Computed properties of Mg2Pd3Zn4 (C2/m)

The starting structure is a calculated one from the Alexandria database (agm005654824).

The geometry is from r2SCAN (VASP, 450 eV cutoff) under symmetry constraints. Values from PBEsol (VASP) and the machine-learned potential PET-OMat-S follow a separate relaxation.

Computing times, on virtual CPUs of a shared Intel Xeon server
Method | k-points | One run
r2SCAN (VASP) | 9×9×4 | 6.7 min on 6 CPUs
PBEsol (VASP) | 9×9×4 | 5.2 min on 1 CPU
MS-PBEl (VASP) | 9×9×4 | 7.6 min on 4 CPUs
HSE06 (VASP) | 8×8×4 | 66 min on 16 CPUs
PET-OMat-S | n/a | under 1 s on 1 CPU
One run is the wall time to compute the 9-atom cell from scratch, at fixed geometry with those k-points, plus any analysis of its bands, orbitals and charges, which differs between methods. HSE06 (VASP) takes its exact exchange from every second k-point along each axis.

The density of states is a broadened average over interpolated bands, and can be 20% or more from the value at the Fermi level itself.

{"space_group": "C2/m (No. 12)", "abc_angstrom": [9.047, 3.915, 8.206], "angles": [90, 113.58, 90], "sites": [["Mg", "4i", 0.6631, 0, 0.2279], ["Zn", "4i", 0.0068, 0, 0.3452], ["Zn", "4i", 0.3302, 0, 0.109], ["Pd", "2a", 0, 0, 0], ["Pd", "4i", 0.3305, 0, 0.4299]]}

At 0 K, PBEsol finds no imaginary vibration at the zone centre.

Formation energy (eV/atom): r2SCAN gives −0.479, PBEsol gives −0.466, PET-OMat-S gives −0.477
Volume per atom (Å³): r2SCAN gives 14.80, PBEsol gives 14.60, PET-OMat-S gives 15.34
Bulk modulus (GPa): PBEsol gives 115, PET-OMat-S gives 96
Density of states at E_F (states/eV per atom): r2SCAN gives 0.28, PBEsol gives 0.30
Shear modulus (GPa): PBEsol gives 37, PET-OMat-S gives 34
Debye temperature from elasticity (K): PBEsol gives 296, PET-OMat-S gives 284
Highest phonon at Γ (cm⁻¹): PBEsol gives 293, PET-OMat-S gives 274

It has no band gap in r2SCAN, and the states at the Fermi level are mainly Pd d, Zn p and Pd p. It has none in HSE06 either.